Relaxed structures: Y3PbC

In Y3PbC, every Pb atom was replaced by Ga or In. Each began in the structure of Y3PbC, and the atoms and the lattice relaxed within its symmetry.

Y3PbC (Pm-3m), relaxed in revPBE (GPAW):
{"group": "Pm-3m", "cell": {"a": 4.941}, "sites": [["C", "1b", 0.5, 0.5, 0.5], ["Pb", "1a", 0, 0, 0], ["Y", "3c", 0, 0.5, 0.5]]}

Y3GaC (Pm-3m), unstable to distortion according to a learned potential, relaxed in PBE (VASP):
{"group": "Pm-3m", "cell": {"a": 4.86}, "sites": [["C", "1b", 0.5, 0.5, 0.5], ["Ga", "1a", 0, 0, 0], ["Y", "3c", 0, 0.5, 0.5]]}

Y3GaC (Pm-3m), unstable to distortion according to a learned potential, relaxed in revPBE (GPAW):
{"group": "Pm-3m", "cell": {"a": 4.886}, "sites": [["C", "1b", 0.5, 0.5, 0.5], ["Ga", "1a", 0, 0, 0], ["Y", "3c", 0, 0.5, 0.5]]}

Y3InC (Pm-3m), relaxed in r2SCAN (VASP):
{"group": "Pm-3m", "cell": {"a": 4.918}, "sites": [["C", "1b", 0.5, 0.5, 0.5], ["In", "1a", 0, 0, 0], ["Y", "3c", 0, 0.5, 0.5]]}

Y3InC (Pm-3m), relaxed in PBE (VASP):
{"group": "Pm-3m", "cell": {"a": 4.922}, "sites": [["C", "1b", 0.5, 0.5, 0.5], ["In", "1a", 0, 0, 0], ["Y", "3c", 0, 0.5, 0.5]]}

Y3InC (Pm-3m), relaxed in revPBE (GPAW):
{"group": "Pm-3m", "cell": {"a": 4.944}, "sites": [["C", "1b", 0.5, 0.5, 0.5], ["In", "1a", 0, 0, 0], ["Y", "3c", 0, 0.5, 0.5]]}

Y3GaC (Pm-3m), held on the lattice of Y3PbC, relaxed in r2SCAN (VASP):
{"group": "Pm-3m", "cell": {"a": 4.908}, "sites": [["C", "1b", 0.5, 0.5, 0.5], ["Ga", "1a", 0, 0, 0], ["Y", "3c", 0, 0.5, 0.5]]}

Y3GaC (Pm-3m), held on the lattice of Y3PbC, relaxed in PBE (VASP):
{"group": "Pm-3m", "cell": {"a": 4.917}, "sites": [["C", "1b", 0.5, 0.5, 0.5], ["Ga", "1a", 0, 0, 0], ["Y", "3c", 0, 0.5, 0.5]]}

Y3GaC (Pm-3m), held on the lattice of Y3PbC, relaxed in revPBE (GPAW):
{"group": "Pm-3m", "cell": {"a": 4.941}, "sites": [["C", "1b", 0.5, 0.5, 0.5], ["Ga", "1a", 0, 0, 0], ["Y", "3c", 0, 0.5, 0.5]]}
